Trigonal Ta2Mo3Fe from first principles

Ta2Mo3Fe was modelled from Nb2Cr3Fe (R-3m) by replacing Nb by Ta, then replacing Cr by Mo.

Method
We optimised the atoms and lattice with plane-wave PBEsol in GPAW, keeping the symmetry. We then ran MS1 (VASP) on the result. For comparison we relaxed it with the machine-learned potential SevenNet-0 and r2SCAN (VASP).

Computing times, on virtual CPUs of a shared AMD EPYC server
Method | k-points | One run
PBEsol (GPAW) | 10×10×10 | 2.9 min on 8 CPUs
MS1 (VASP) | 10×10×10 | not given
r2SCAN (VASP) | 10×10×10 | not given
SevenNet-0 | n/a | under 1 s on 1 CPU
PBEsol+DMFT (w2dynamics) | 8×8×8 | not given
One run is the wall time to compute the 6-atom cell from scratch, at fixed geometry with those k-points, plus any analysis of its bands, orbitals and charges, which differs between methods. DMFT's k-points and times are for primitive cells, which can have fewer atoms, and one run covers its bands and all the iterations of its loop.

MS1 is a meta-GGA “made simple”, with one fitted parameter. The density of states is a broadened average over interpolated bands, and can be 20% or more from the value at the Fermi level itself. The spins were started parallel, and another order may lie lower.

Structure
The crystal is trigonal (R-3m). Its primitive cell in POSCAR format:
Ta2Mo3Fe
1.0
2.5461 1.47 4.1862
-2.5461 1.47 4.1862
0 -2.94 4.1862
Mo Fe Ta
3 1 2
Direct
0 0 0.5
0.5 0 0
0 0.5 0
0 0 0
0.3739 0.3739 0.3739
0.6261 0.6261 0.6261

Properties
Property | Method and value
Formation energy (eV/atom) | PBEsol gives 0.012, SevenNet-0 gives −0.137
Spin moment per atom (μB) | PBEsol gives 0.34, MS1 gives 0.45, r2SCAN gives 0.55
Volume per atom (Å³) | PBEsol gives 15.67, SevenNet-0 gives 16.01
Bulk modulus (GPa) | SevenNet-0 gives 199
Density of states within 0.4 eV of E_F (states/eV per atom) | PBEsol gives 1.08, MS1 gives 0.90, r2SCAN gives 0.74

It has no band gap in PBEsol, and the states at the Fermi level are mainly Mo d, Fe d and Ta d. Dynamical mean-field theory (PBEsol+DMFT in w2dynamics; U = 6.6 eV and J = 0.82 eV on Fe d; U = 3.2 eV and J = 0.53 eV on Mo d) describes the paramagnet at 600 K. Such results depend on U and J. The paramagnet is a metal whose quasiparticles are damped, so its mass enhancement is rough. It has a mass enhancement of 1.5 and unscreened d moments of up to 1.1 μB.

Stability
At 0 K, SevenNet-0 finds it unstable, with imaginary vibration at the zone centre (down to 37i cm⁻¹).